Relaxed structures: In5Ga2P6As

In In5Ga2P6As, every In atom was replaced by Al or Sb. Each began in the structure of In5Ga2P6As, and the atoms and the lattice relaxed within its symmetry.

Sb5Ga2P6As (R3m), held on the lattice of In5Ga2P6As, relaxed in PBEsol (VASP):
{"group": "R3m", "cell": {"a": 4.088, "c": 70.375}, "sites": [["As", "3a", 0, 0, 0.4528], ["Ga", "3a", 0, 0, 0.2776], ["Ga", "3a", 0, 0, 0.4136], ["P", "3a", 0, 0, 0.0332], ["P", "3a", 0, 0, 0.1759], ["P", "3a", 0, 0, 0.3142], ["P", "3a", 0, 0, 0.6262], ["P", "3a", 0, 0, 0.7611], ["P", "3a", 0, 0, 0.898], ["Sb", "3a", 0, 0, 0.1389], ["Sb", "3a", 0, 0, 0.5828], ["Sb", "3a", 0, 0, 0.7181], ["Sb", "3a", 0, 0, 0.8605], ["Sb", "3a", 0, 0, 0.9972]]}
